Relaxed structures: V3As2

In V3As2, every V atom was replaced by Nb or Ta. Each began in the structure of V3As2, and the atoms and the lattice relaxed within its symmetry.

V3As2 (P4/m), spin-polarized, relaxed in r2SCAN (VASP) (doubtful):
{"group": "P4/m", "cell": {"a": 9.494, "c": 3.339}, "sites": [["As", "4j", 0.0867, 0.2539, 0], ["As", "4k", 0.2171, 0.5512, 0.5], ["V", "1a", 0, 0, 0], ["V", "1d", 0.5, 0.5, 0.5], ["V", "2e", 0, 0.5, 0], ["V", "4j", 0.3135, 0.3754, 0], ["V", "4k", 0.1027, 0.7897, 0.5]]}

V3As2 (P4/m), spin-polarized, relaxed in BEEF-vdW (VASP):
{"group": "P4/m", "cell": {"a": 9.446, "c": 3.295}, "sites": [["As", "4j", 0.0899, 0.2546, 0], ["As", "4k", 0.2144, 0.5401, 0.5], ["V", "1a", 0, 0, 0], ["V", "1d", 0.5, 0.5, 0.5], ["V", "2e", 0, 0.5, 0], ["V", "4j", 0.3216, 0.3682, 0], ["V", "4k", 0.102, 0.7849, 0.5]]}

Nb3As2 (P4/m), relaxed in PBEsol (GPAW):
{"group": "P4/m", "cell": {"a": 9.885, "c": 3.439}, "sites": [["As", "4j", 0.0879, 0.2542, 0], ["As", "4k", 0.2113, 0.5244, 0.5], ["Nb", "1a", 0, 0, 0], ["Nb", "1d", 0.5, 0.5, 0.5], ["Nb", "2e", 0, 0.5, 0], ["Nb", "4j", 0.3249, 0.3521, 0], ["Nb", "4k", 0.1045, 0.7789, 0.5]]}

Nb3As2 (P4/m), relaxed in BEEF-vdW (VASP):
{"group": "P4/m", "cell": {"a": 10.007, "c": 3.483}, "sites": [["As", "4j", 0.0877, 0.2543, 0], ["As", "4k", 0.2114, 0.5246, 0.5], ["Nb", "1a", 0, 0, 0], ["Nb", "1d", 0.5, 0.5, 0.5], ["Nb", "2e", 0, 0.5, 0], ["Nb", "4j", 0.3249, 0.3521, 0], ["Nb", "4k", 0.1045, 0.7794, 0.5]]}

Ta3As2 (P4/m), relaxed in PBEsol (GPAW):
{"group": "P4/m", "cell": {"a": 9.898, "c": 3.416}, "sites": [["As", "4j", 0.0878, 0.2552, 0], ["As", "4k", 0.2101, 0.5213, 0.5], ["Ta", "1a", 0, 0, 0], ["Ta", "1d", 0.5, 0.5, 0.5], ["Ta", "2e", 0, 0.5, 0], ["Ta", "4j", 0.326, 0.3496, 0], ["Ta", "4k", 0.1051, 0.778, 0.5]]}

Ta3As2 (P4/m), relaxed in BEEF-vdW (VASP):
{"group": "P4/m", "cell": {"a": 10.005, "c": 3.451}, "sites": [["As", "4j", 0.0878, 0.2554, 0], ["As", "4k", 0.21, 0.5208, 0.5], ["Ta", "1a", 0, 0, 0], ["Ta", "1d", 0.5, 0.5, 0.5], ["Ta", "2e", 0, 0.5, 0], ["Ta", "4j", 0.3265, 0.349, 0], ["Ta", "4k", 0.105, 0.7784, 0.5]]}

Ta3As2 (P4/m), held on the lattice of V3As2, relaxed in r2SCAN (VASP):
{"group": "P4/m", "cell": {"a": 9.494, "c": 3.34}, "sites": [["As", "4j", 0.0891, 0.2543, 0], ["As", "4k", 0.2087, 0.5126, 0.5], ["Ta", "1a", 0, 0, 0], ["Ta", "1d", 0.5, 0.5, 0.5], ["Ta", "2e", 0, 0.5, 0], ["Ta", "4j", 0.3308, 0.3421, 0], ["Ta", "4k", 0.1046, 0.7742, 0.5]]}

Ta3As2 (P4/m), held on the lattice of V3As2, relaxed in PBEsol (GPAW):
{"group": "P4/m", "cell": {"a": 9.33, "c": 3.255}, "sites": [["As", "4j", 0.0911, 0.2541, 0], ["As", "4k", 0.208, 0.5066, 0.5], ["Ta", "1a", 0, 0, 0], ["Ta", "1d", 0.5, 0.5, 0.5], ["Ta", "2e", 0, 0.5, 0], ["Ta", "4j", 0.3343, 0.3386, 0], ["Ta", "4k", 0.1042, 0.7706, 0.5]]}

Ta3As2 (P4/m), held on the lattice of V3As2, relaxed in BEEF-vdW (VASP):
{"group": "P4/m", "cell": {"a": 9.446, "c": 3.295}, "sites": [["As", "4j", 0.091, 0.2541, 0], ["As", "4k", 0.2081, 0.5068, 0.5], ["Ta", "1a", 0, 0, 0], ["Ta", "1d", 0.5, 0.5, 0.5], ["Ta", "2e", 0, 0.5, 0], ["Ta", "4j", 0.3341, 0.3383, 0], ["Ta", "4k", 0.1041, 0.7709, 0.5]]}
